Relaxed structures: Cu2STe

Films of Cu2STe with (110) faces were cut to different thicknesses. Each has the bulk's composition, and bare surfaces. The in-plane lattice was held at the bulk's, and all atoms relaxed.

Cu2STe (I-42d), relaxed in BEEF-vdW (VASP):
{"group": "I-42d", "cell": {"a": 5.626, "c": 11.093}, "sites": [["Cu", "8d", 0.1995, 0.75, 0.625], ["S", "4b", 0, 0, 0.5], ["Te", "4a", 0, 0, 0]]}

Cu2STe (I-42d), relaxed in LDA (SIESTA):
{"group": "I-42d", "cell": {"a": 5.356, "c": 11.175}, "sites": [["Cu", "8d", 0.1924, 0.75, 0.625], ["S", "4b", 0, 0, 0.5], ["Te", "4a", 0, 0, 0]]}

The (110) surface of Cu2STe (I-42d), 3.9 Å film, relaxed in r2SCAN (VASP):
8
Lattice="6.7249 0.009 0 -2.2378 6.3417 0 0 0 15.3042" pbc="T T F"
S 3.376 0.073 6.363
Te -0.801 2.914 6.672
Cu 1.181 4.457 7.281
Cu 5.215 0.5 7.443
Cu 1.853 0.495 7.861
Cu 4.543 4.461 8.023
Te 2.561 2.918 8.632
S 0.014 0.068 8.941

The (110) surface of Cu2STe (I-42d), 3.9 Å film, relaxed in PBEsol (VASP):
8
Lattice="6.6756 0.0019 0 -2.228 6.2928 0 0 0 15.3042" pbc="T T F"
S 3.34 0.11 6.314
Te -0.765 2.857 6.848
Cu 1.187 4.479 7.258
Cu 5.135 0.423 7.488
Cu 1.797 0.422 7.816
Cu 4.525 4.48 8.047
Te 2.573 2.858 8.456
S 0.002 0.109 8.991

The (110) surface of Cu2STe (I-42d), 3.9 Å film, relaxed in BEEF-vdW (VASP):
8
Lattice="6.8271 0.0467 0 -2.2363 6.4506 0 0 0 15.3042" pbc="T T F"
S 3.437 0.099 6.338
Te -0.808 2.965 6.658
Cu 1.219 4.547 7.246
Cu 5.304 0.534 7.44
Cu 1.89 0.511 7.864
Cu 4.632 4.57 8.058
Te 2.606 2.989 8.646
S 0.023 0.075 8.967

The (110) surface of Cu2STe (I-42d), 3.9 Å film, relaxed in LDA (SIESTA):
8
Lattice="6.7498 -0.1333 0 -2.3802 6.3176 0 0 0 15.3042" pbc="T T F"
S 3.346 0.027 6.343
Te -0.827 2.877 6.737
Cu 1.159 4.446 7.332
Cu 5.159 0.314 7.492
Cu 1.784 0.38 7.812
Cu 4.534 4.379 7.972
Te 2.548 2.81 8.567
S -0.029 0.094 8.961

The (110) surface of Cu2STe (I-42d), 5.8 Å film, relaxed in r2SCAN (VASP):
12
Lattice="6.7249 0.009 0 -2.2378 6.3417 0 0 0 17.2331" pbc="T T F"
S 3.427 0.821 6.425
Te -0.332 3.208 6.88
Cu 1.442 5.101 7.05
Cu 5.41 0.764 7.281
Cu 2.348 0.497 8.388
Te 2.172 3.226 8.617
S -2.052 6.21 8.617
Cu 4.803 3.971 8.845
Cu 5.574 0.996 9.952
Cu 0.161 3.287 10.183
Te 1.353 5.593 10.353
S 4.858 2.847 10.808

The (110) surface of Cu2STe (I-42d), 5.8 Å film, relaxed in PBEsol (VASP):
12
Lattice="6.6756 0.0019 0 -2.228 6.2928 0 0 0 17.2331" pbc="T T F"
S 3.397 0.815 6.42
Te -0.317 3.21 6.962
Cu 1.479 5.089 7.172
Cu 5.359 0.789 7.298
Cu 2.302 0.494 8.359
Te 2.231 3.142 8.617
S -2.06 6.174 8.617
Cu 4.751 3.96 8.874
Cu 5.494 0.98 9.935
Cu 0.145 3.201 10.062
Te 1.316 5.522 10.271
S 4.814 2.821 10.813

The (110) surface of Cu2STe (I-42d), 5.8 Å film, relaxed in BEEF-vdW (VASP):
12
Lattice="6.8271 0.0467 0 -2.2363 6.4506 0 0 0 17.2331" pbc="T T F"
S 3.503 0.91 6.383
Cu 1.449 5.215 6.85
Te -0.3 3.254 6.857
Cu 5.51 0.737 7.24
Cu 2.396 0.474 8.334
Te 2.111 3.379 8.617
S -2.025 6.301 8.617
Cu 4.944 4.081 8.899
Cu 5.737 1.058 9.993
Cu 0.16 3.39 10.383
Te 1.423 5.693 10.376
S 4.902 2.892 10.85

The (110) surface of Cu2STe (I-42d), 7.7 Å film, relaxed in r2SCAN (VASP):
16
Lattice="6.7249 0.009 0 -2.2378 6.3417 0 0 0 19.162" pbc="T T F"
S 3.215 0.575 6.29
Te -0.351 2.854 6.853
Cu 1.211 4.927 7.031
Cu 5.113 0.487 7.319
Cu 2.037 0.487 8.214
Te 1.945 3.092 8.573
S 4.397 5.994 8.61
Cu 4.863 3.82 8.656
Cu 5.982 0.649 10.506
S 5.516 2.823 10.552
Te 0.826 6.263 10.589
Cu 0.918 3.658 10.948
Cu 3.994 3.658 11.843
Cu 2.33 1.756 12.131
Te -1.47 6.025 12.309
S 2.096 3.746 12.872

The (110) surface of Cu2STe (I-42d), 7.7 Å film, relaxed in PBEsol (VASP):
16
Lattice="6.6756 0.0019 0 -2.228 6.2928 0 0 0 19.162" pbc="T T F"
S 3.197 0.588 6.321
Te -0.305 2.799 6.911
Cu 1.166 4.9 7.103
Cu 5.062 0.486 7.391
Cu 1.986 0.521 8.206
Te 2.002 3.095 8.648
Cu 4.764 3.729 8.646
S 4.371 5.916 8.633
Cu 5.878 0.582 10.516
S 5.485 2.77 10.529
Te 0.888 6.241 10.514
Cu 0.872 3.667 10.956
Cu 3.948 3.632 11.771
Cu 2.28 1.754 12.059
Te -1.419 5.946 12.251
S 2.083 3.734 12.841

The (110) surface of Cu2STe (I-42d), 7.7 Å film, relaxed in BEEF-vdW (VASP):
16
Lattice="6.8271 0.0467 0 -2.2363 6.4506 0 0 0 19.162" pbc="T T F"
S 3.264 0.617 6.215
Te -0.326 2.895 6.802
Cu 1.24 5.017 6.891
Cu 5.189 0.47 7.245
Cu 2.07 0.514 8.168
Te 1.945 3.178 8.528
Cu 5.014 3.953 8.642
S 4.498 6.142 8.589
Cu 6.132 0.728 10.52
S 5.617 2.917 10.573
Te 0.827 6.404 10.634
Cu 0.952 3.74 10.994
Cu 4.071 3.696 11.917
Cu 2.358 1.792 12.271
Te -1.444 6.121 12.36
S 2.146 3.842 12.947

The (110) surface of Cu2STe (I-42d), 7.7 Å film, relaxed in LDA (SIESTA):
16
Lattice="6.7498 -0.1333 0 -2.3802 6.3176 0 0 0 19.162" pbc="T T F"
S 3.277 0.601 6.44
Te -0.344 2.821 6.893
Cu 1.082 4.945 7.283
Cu 5.122 0.434 7.567
Cu 1.909 0.448 8.195
S 4.299 5.709 8.643
Te 1.966 3.025 8.702
Cu 4.734 3.528 8.668
Cu 5.924 0.369 10.494
S 5.489 2.55 10.519
Te 0.775 6.184 10.46
Cu 0.719 3.607 10.967
Cu 3.931 3.593 11.595
Cu 2.272 1.786 11.879
Te -1.534 5.98 12.269
S 2.087 3.76 12.722
